Ag2Co2Al (R3m)

Ag2Co2Al was derived from Ag2Cu2Al (R3m; itself made from Cu by substitution) by replacing Cu by Co.

How was it computed?
PBEsol: plane-wave DFT (VASP), gave the structure
PET-OMat-S: machine-learned potential, relaxed for itself
LAK: meta-GGA DFT (VASP), relaxed for itself

Computing times, on virtual CPUs of a shared server
Method | k-points | One run
PBEsol (VASP) | 14×14×14 | 3.7 min on 6 CPUs
LAK (VASP) | 14×14×14 | 15 min on 16 CPUs
PET-OMat-S | n/a | under 1 s on 1 CPU
One run is the wall time to compute the 5-atom cell from scratch, at fixed geometry with those k-points, plus any analysis of its bands, orbitals and charges, which differs between methods.

The density of states is a broadened average over interpolated bands, and can be 20% or more from the value at the Fermi level itself. The spins were started parallel, and another order may lie lower.

Where are the atoms?
Trigonal, R3m (No. 160, hexagonal axes), with a = 2.731 Å, c = 32.059 Å
Al 3a (0, 0, 0.7911)
Co 3a (0, 0, 0.0088), 3a (0, 0, 0.3980)
Ag 3a (0, 0, 0.1961), 3a (0, 0, 0.6061)

What is known of its stability?
At 0 K, PET-OMat-S finds no imaginary vibration in a supercell of 80 atoms. In PBEsol it is unstable against its elements.

What does the calculation predict?
Property | Method and value
Formation energy (eV/atom) | PBEsol gives 0.103, PET-OMat-S gives 0.101
Spin moment per atom (μB) | PBEsol gives 0.61, LAK gives 0.75
Volume per atom (Å³) | PBEsol gives 13.81, PET-OMat-S gives 14.51, LAK gives 15.39
Bulk modulus (GPa) | PET-OMat-S gives 117
Density of states at E_F (states/eV per atom) | PBEsol gives 0.76, LAK gives 0.65

It has no band gap in PBEsol, and the states at the Fermi level are mainly Co d.